Relaxed structures: Mg4IrPtAl2

In Mg4IrPtAl2, one Mg atom in 16 (next to 3 Al, 3 Ir, 4 Mg and 1 Pt) was replaced by Ca or Mn. All runs used one cell of 32 atoms, in which the atoms and the lattice relaxed.

Mg4IrPtAl2 (P-6m2), relaxed in PBEsol (VASP):
{"group": "P-6m2", "cell": {"a": 4.342, "c": 8.537}, "sites": [["Al", "1c", "1/3", "2/3", 0], ["Al", "1d", "1/3", "2/3", 0.5], ["Ir", "1a", 0, 0, 0], ["Mg", "2g", 0, 0, 0.3282], ["Mg", "2i", "2/3", "1/3", 0.1684], ["Pt", "1f", "2/3", "1/3", 0.5]]}

Mg4IrPtAl2 (P-6m2), relaxed in SG4 (VASP):
{"group": "P-6m2", "cell": {"a": 4.342, "c": 8.532}, "sites": [["Al", "1c", "1/3", "2/3", 0], ["Al", "1d", "1/3", "2/3", 0.5], ["Ir", "1a", 0, 0, 0], ["Mg", "2g", 0, 0, 0.3282], ["Mg", "2i", "2/3", "1/3", 0.1686], ["Pt", "1f", "2/3", "1/3", 0.5]]}

Mg4IrPtAl2 (P-6m2), relaxed in LDA (our DFT code):
{"group": "P-6m2", "cell": {"a": 4.302, "c": 8.446}, "sites": [["Al", "1c", "1/3", "2/3", 0], ["Al", "1d", "1/3", "2/3", 0.5], ["Ir", "1a", 0, 0, 0], ["Mg", "2g", 0, 0, 0.3281], ["Mg", "2i", "2/3", "1/3", 0.1686], ["Pt", "1f", "2/3", "1/3", 0.5]]}

Mg4IrPtAl2 (P-6m2), relaxed in HISS (our DFT code):
{"group": "P-6m2", "cell": {"a": 4.323, "c": 8.634}, "sites": [["Al", "1c", "1/3", "2/3", 0], ["Al", "1d", "1/3", "2/3", 0.5], ["Ir", "1a", 0, 0, 0], ["Mg", "2g", 0, 0, 0.3288], ["Mg", "2i", "2/3", "1/3", 0.1683], ["Pt", "1f", "2/3", "1/3", 0.5]]}

Ca substituting for Mg (next to 3 Al, 3 Ir, 4 Mg and 1 Pt) in Mg4IrPtAl2 (P-6m2), 1 in 16, relaxed in PBEsol (VASP):
{"group": "P3m1", "cell": {"a": 8.706, "c": 8.647}, "sites": [["Al", "1b", "1/3", "2/3", 0.0221], ["Al", "1b", "1/3", "2/3", 0.5373], ["Al", "3d", 0.3317, 0.1658, 0.4927], ["Al", "3d", 0.3363, 0.1682, 0.9832], ["Ca", "1a", 0, 0, 0.183], ["Ir", "1c", "2/3", "1/3", 0.9939], ["Ir", "3d", 0.1681, 0.3361, 0.9989], ["Mg", "1a", 0, 0, 0.8371], ["Mg", "1c", "2/3", "1/3", 0.3353], ["Mg", "1c", "2/3", "1/3", 0.6743], ["Mg", "3d", 0.0119, 0.5059, 0.8277], ["Mg", "3d", 0.1605, 0.321, 0.671], ["Mg", "3d", 0.1844, 0.3688, 0.3308], ["Mg", "3d", 0.5077, 0.0155, 0.1613], ["Pt", "1a", 0, 0, 0.5133], ["Pt", "3d", 0.5, 0.0001, 0.5022]]}

Ca substituting for Mg (next to 3 Al, 3 Ir, 4 Mg and 1 Pt) in Mg4IrPtAl2 (P-6m2), 1 in 16, relaxed in SG4 (VASP):
{"group": "P3m1", "cell": {"a": 8.704, "c": 8.644}, "sites": [["Al", "1b", "1/3", "2/3", 0.023], ["Al", "1b", "1/3", "2/3", 0.5383], ["Al", "3d", 0.3317, 0.1658, 0.4926], ["Al", "3d", 0.3363, 0.1682, 0.9825], ["Ca", "1a", 0, 0, 0.1834], ["Ir", "1c", "2/3", "1/3", 0.9938], ["Ir", "3d", 0.1681, 0.3362, 0.9988], ["Mg", "1a", 0, 0, 0.8369], ["Mg", "1c", "2/3", "1/3", 0.3355], ["Mg", "1c", "2/3", "1/3", 0.6745], ["Mg", "3d", 0.0123, 0.5062, 0.8275], ["Mg", "3d", 0.1604, 0.3208, 0.671], ["Mg", "3d", 0.1847, 0.3693, 0.3308], ["Mg", "3d", 0.508, 0.0159, 0.1615], ["Pt", "1a", 0, 0, 0.5132], ["Pt", "3d", 0.5, 0, 0.5024]]}

Ca substituting for Mg (next to 3 Al, 3 Ir, 4 Mg and 1 Pt) in Mg4IrPtAl2 (P-6m2), 1 in 16, relaxed in LDA (our DFT code):
{"group": "P3m1", "cell": {"a": 8.628, "c": 8.544}, "sites": [["Al", "1b", "1/3", "2/3", 0.0211], ["Al", "1b", "1/3", "2/3", 0.5347], ["Al", "3d", 0.3318, 0.1659, 0.4931], ["Al", "3d", 0.3364, 0.1682, 0.9841], ["Ca", "1a", 0, 0, 0.1817], ["Ir", "1c", "2/3", "1/3", 0.9944], ["Ir", "3d", 0.1681, 0.3361, 0.9991], ["Mg", "1a", 0, 0, 0.836], ["Mg", "1c", "2/3", "1/3", 0.3347], ["Mg", "1c", "2/3", "1/3", 0.674], ["Mg", "3d", 0.0107, 0.5053, 0.8278], ["Mg", "3d", 0.161, 0.3221, 0.6712], ["Mg", "3d", 0.1832, 0.3664, 0.3308], ["Mg", "3d", 0.5072, 0.0144, 0.1622], ["Pt", "1a", 0, 0, 0.5126], ["Pt", "3d", 0.5, 0, 0.502]]}

Ca substituting for Mg (next to 3 Al, 3 Ir, 4 Mg and 1 Pt) in Mg4IrPtAl2 (P-6m2), 1 in 16, relaxed in r2SCAN (our DFT code):
{"group": "P3m1", "cell": {"a": 8.709, "c": 8.717}, "sites": [["Al", "1a", 0, 0, 0.0235], ["Al", "1a", 0, 0, 0.538], ["Al", "3d", 0.0033, 0.5016, 0.9824], ["Al", "3d", 0.501, 0.0019, 0.4929], ["Ca", "1c", "2/3", "1/3", 0.1835], ["Ir", "1b", "1/3", "2/3", 0.9926], ["Ir", "3d", 0.3304, 0.1652, 0.9984], ["Mg", "1b", "1/3", "2/3", 0.3378], ["Mg", "1b", "1/3", "2/3", 0.6738], ["Mg", "1c", "2/3", "1/3", 0.8376], ["Mg", "3d", 0.1603, 0.3206, 0.8282], ["Mg", "3d", 0.1747, 0.3495, 0.1598], ["Mg", "3d", 0.296, 0.148, 0.3322], ["Mg", "3d", 0.346, 0.173, 0.6698], ["Pt", "1c", "2/3", "1/3", 0.5138], ["Pt", "3d", 0.1668, 0.3335, 0.5028]]}

Ca substituting for Mg (next to 3 Al, 3 Ir, 4 Mg and 1 Pt) in Mg4IrPtAl2 (P-6m2), 1 in 16, relaxed in HSE06 (our DFT code):
{"group": "P3m1", "cell": {"a": 8.694, "c": 8.748}, "sites": [["Al", "1a", 0, 0, 0.0265], ["Al", "1a", 0, 0, 0.5364], ["Al", "3d", 0.0031, 0.5016, 0.9814], ["Al", "3d", 0.5009, 0.0018, 0.4937], ["Ca", "1c", "2/3", "1/3", 0.1822], ["Ir", "1b", "1/3", "2/3", 0.993], ["Ir", "3d", 0.33, 0.165, 0.9981], ["Mg", "1b", "1/3", "2/3", 0.3382], ["Mg", "1b", "1/3", "2/3", 0.6749], ["Mg", "1c", "2/3", "1/3", 0.8356], ["Mg", "3d", 0.1601, 0.3202, 0.8274], ["Mg", "3d", 0.1751, 0.3502, 0.1609], ["Mg", "3d", 0.2967, 0.1484, 0.3317], ["Mg", "3d", 0.3461, 0.1731, 0.6703], ["Pt", "1c", "2/3", "1/3", 0.5122], ["Pt", "3d", 0.1667, 0.3333, 0.5035]]}

Ca substituting for Mg (next to 3 Al, 3 Ir, 4 Mg and 1 Pt) in Mg4IrPtAl2 (P-6m2), 1 in 16, relaxed in HISS (our DFT code):
{"group": "P3m1", "cell": {"a": 8.67, "c": 8.756}, "sites": [["Al", "1a", 0, 0, 0.0287], ["Al", "1a", 0, 0, 0.5358], ["Al", "3d", 0.0032, 0.5016, 0.9808], ["Al", "3d", 0.5009, 0.0018, 0.4941], ["Ca", "1c", "2/3", "1/3", 0.181], ["Ir", "1b", "1/3", "2/3", 0.9925], ["Ir", "3d", 0.3299, 0.165, 0.9979], ["Mg", "1b", "1/3", "2/3", 0.3394], ["Mg", "1b", "1/3", "2/3", 0.6748], ["Mg", "1c", "2/3", "1/3", 0.835], ["Mg", "3d", 0.16, 0.32, 0.8276], ["Mg", "3d", 0.1752, 0.3505, 0.1609], ["Mg", "3d", 0.2973, 0.1487, 0.3324], ["Mg", "3d", 0.3461, 0.1731, 0.6697], ["Pt", "1c", "2/3", "1/3", 0.5109], ["Pt", "3d", 0.1666, 0.3333, 0.504]]}

Mn substituting for Mg (next to 3 Al, 3 Ir, 4 Mg and 1 Pt) in Mg4IrPtAl2 (P-6m2), 1 in 16, spin-polarized, relaxed in PBEsol (VASP):
{"group": "P3m1", "cell": {"a": 8.66, "c": 8.522}, "sites": [["Al", "1b", "1/3", "2/3", 0.4696], ["Al", "1b", "1/3", "2/3", 0.9841], ["Al", "3d", 0.3341, 0.167, 0.0132], ["Al", "3d", 0.3341, 0.1671, 0.5101], ["Ir", "1c", "2/3", "1/3", 0.0046], ["Ir", "3d", 0.1647, 0.3295, 0.0015], ["Mg", "1a", 0, 0, 0.8187], ["Mg", "1c", "2/3", "1/3", 0.3258], ["Mg", "1c", "2/3", "1/3", 0.6715], ["Mg", "3d", 0.0139, 0.5069, 0.1738], ["Mg", "3d", 0.1528, 0.3057, 0.3241], ["Mg", "3d", 0.1749, 0.3498, 0.6713], ["Mg", "3d", 0.5043, 0.0087, 0.837], ["Mn", "1a", 0, 0, 0.131], ["Pt", "1a", 0, 0, 0.5008], ["Pt", "3d", 0.0001, 0.5001, 0.5003]]}

Mn substituting for Mg (next to 3 Al, 3 Ir, 4 Mg and 1 Pt) in Mg4IrPtAl2 (P-6m2), 1 in 16, spin-polarized, relaxed in LDA (our DFT code):
{"group": "P3m1", "cell": {"a": 8.58, "c": 8.427}, "sites": [["Al", "1a", 0, 0, 0.4691], ["Al", "1a", 0, 0, 0.984], ["Al", "3d", 0.0009, 0.5004, 0.0142], ["Al", "3d", 0.001, 0.5005, 0.5103], ["Ir", "1b", "1/3", "2/3", 0.0046], ["Ir", "3d", 0.3377, 0.1688, 0.0017], ["Mg", "1b", "1/3", "2/3", 0.3258], ["Mg", "1b", "1/3", "2/3", 0.6721], ["Mg", "1c", "2/3", "1/3", 0.8179], ["Mg", "3d", 0.1595, 0.3191, 0.1742], ["Mg", "3d", 0.1709, 0.3419, 0.8371], ["Mg", "3d", 0.3163, 0.1582, 0.6712], ["Mg", "3d", 0.3627, 0.1814, 0.3234], ["Mn", "1c", "2/3", "1/3", 0.1277], ["Pt", "1c", "2/3", "1/3", 0.501], ["Pt", "3d", 0.1666, 0.3332, 0.5004]]}

Mn substituting for Mg (next to 3 Al, 3 Ir, 4 Mg and 1 Pt) in Mg4IrPtAl2 (P-6m2), 1 in 16, spin-polarized, relaxed in r2SCAN (our DFT code):
{"group": "P3m1", "cell": {"a": 8.677, "c": 8.566}, "sites": [["Al", "1b", "1/3", "2/3", 0.4799], ["Al", "1b", "1/3", "2/3", 0.9887], ["Al", "3d", 0.3339, 0.1669, 0.0084], ["Al", "3d", 0.3341, 0.1671, 0.5067], ["Ir", "1c", "2/3", "1/3", 0.0033], ["Ir", "3d", 0.1653, 0.3307, 0.0015], ["Mg", "1a", 0, 0, 0.823], ["Mg", "1c", "2/3", "1/3", 0.3274], ["Mg", "1c", "2/3", "1/3", 0.6705], ["Mg", "3d", 0.0089, 0.5044, 0.1714], ["Mg", "3d", 0.1577, 0.3153, 0.327], ["Mg", "3d", 0.1722, 0.3445, 0.6706], ["Mg", "3d", 0.5031, 0.0061, 0.8359], ["Mn", "1a", 0, 0, 0.1436], ["Pt", "1a", 0, 0, 0.499], ["Pt", "3d", 0.0001, 0.5001, 0.5]]}

Mn substituting for Mg (next to 3 Al, 3 Ir, 4 Mg and 1 Pt) in Mg4IrPtAl2 (P-6m2), 1 in 16, spin-polarized, relaxed in HSE06 (our DFT code):
{"group": "P3m1", "cell": {"a": 8.667, "c": 8.6}, "sites": [["Al", "1a", 0, 0, 0.4857], ["Al", "1a", 0, 0, 0.9892], ["Al", "3d", 0.0005, 0.5002, 0.0067], ["Al", "3d", 0.0006, 0.5003, 0.5043], ["Ir", "1b", "1/3", "2/3", 0.002], ["Ir", "3d", 0.335, 0.1675, 0.0009], ["Mg", "1b", "1/3", "2/3", 0.3262], ["Mg", "1b", "1/3", "2/3", 0.6704], ["Mg", "1c", "2/3", "1/3", 0.8255], ["Mg", "3d", 0.1631, 0.3262, 0.171], ["Mg", "3d", 0.1694, 0.3387, 0.8338], ["Mg", "3d", 0.3253, 0.1626, 0.6718], ["Mg", "3d", 0.3455, 0.1728, 0.3277], ["Mn", "1c", "2/3", "1/3", 0.154], ["Pt", "1c", "2/3", "1/3", 0.4998], ["Pt", "3d", 0.1666, 0.3332, 0.4997]]}

Mn substituting for Mg (next to 3 Al, 3 Ir, 4 Mg and 1 Pt) in Mg4IrPtAl2 (P-6m2), 1 in 16, spin-polarized, relaxed in HISS (our DFT code):
{"group": "P3m1", "cell": {"a": 8.647, "c": 8.605}, "sites": [["Al", "1a", 0, 0, 0.4885], ["Al", "1a", 0, 0, 0.9898], ["Al", "3d", 0.0005, 0.5002, 0.0057], ["Al", "3d", 0.0005, 0.5003, 0.5035], ["Ir", "1b", "1/3", "2/3", 0.0017], ["Ir", "3d", 0.3347, 0.1674, 0.0007], ["Mg", "1b", "1/3", "2/3", 0.3267], ["Mg", "1b", "1/3", "2/3", 0.6699], ["Mg", "1c", "2/3", "1/3", 0.827], ["Mg", "3d", 0.1637, 0.3274, 0.1703], ["Mg", "3d", 0.1691, 0.3381, 0.8334], ["Mg", "3d", 0.3266, 0.1633, 0.6715], ["Mg", "3d", 0.3429, 0.1715, 0.3284], ["Mn", "1c", "2/3", "1/3", 0.1573], ["Pt", "1c", "2/3", "1/3", 0.5003], ["Pt", "3d", 0.1666, 0.3333, 0.4995]]}
